Tetragonal Au2SiTe4 from first principles

The starting structure is a calculated one from the Alexandria database (agm003464899).

Method
Structure relaxed by r2SCAN in our DFT code. Also run on that structure: the hybrid HSE06 (our DFT code). Relaxed separately: PBEsol (our DFT code) and the machine-learned potential PET-OMat-S.

Computing times, on virtual CPUs of a shared AMD EPYC server
Method | k-points | One run
r2SCAN (our DFT code) | 9×9×9 | 2.6 min on 1 CPU
r2SCAN (VASP) | 9×9×9 | not given
PBEsol (our DFT code) | 9×9×9 | 1.7 min on 1 CPU
r2SCAN+SOC (our DFT code) | 9×9×9 | 2.1 min on 4 CPUs
HSE06 (our DFT code) | 9×9×9 | 2.1 min on 16 CPUs
HISS (our DFT code) | 9×9×9 | 1.8 min on 16 CPUs
PET-OMat-S | n/a | under 1 s on 1 CPU
One run is the wall time to compute the 7-atom cell from scratch, at fixed geometry with those k-points, plus any analysis of its bands, orbitals and charges, which differs between methods.

HSE06 tends to make a metal's bands too wide and its moments too large, so a GGA is often nearer to measurement. The density of states is a broadened average over interpolated bands, and can be 20% or more from the value at the Fermi level itself.

Properties
Property | r2SCAN | HSE06 | PBEsol | PET-OMat-S
Formation energy (eV/atom) | −0.014 | n/a | 0.024 | −0.026
Volume per atom (Å³) | 30.25 | n/a | 28.70 | 30.87
Bulk modulus (GPa) | n/a | n/a | 37 | 27
Density of states at E_F (states/eV per atom) | 0.63 | 0.55 | 0.61 | n/a
Shear modulus (GPa) | n/a | n/a | 10 | 6
Debye temperature from elasticity (K) | n/a | n/a | 124 | 99
Highest phonon at Γ (cm⁻¹) | n/a | n/a | 331 | 321

It has no band gap in r2SCAN, and the states at the Fermi level are mainly Te p. It has none in HSE06 or HISS either.

Stability
At 0 K, PBEsol finds no imaginary vibration at the zone centre.

Structure
The crystal is tetragonal (I-42m). Its primitive cell in extended XYZ format, in Å:
7
Lattice="-2.9633 2.9633 6.0289 2.9633 -2.9633 6.0289 2.9633 2.9633 -6.0289" pbc="T T T"
Si 0 0 0
Te 1.424 -1.424 4.717
Te 1.539 1.539 1.312
Te -1.424 1.424 4.717
Te 1.424 1.424 7.341
Au 2.963 0 3.014
Au 0 2.963 3.014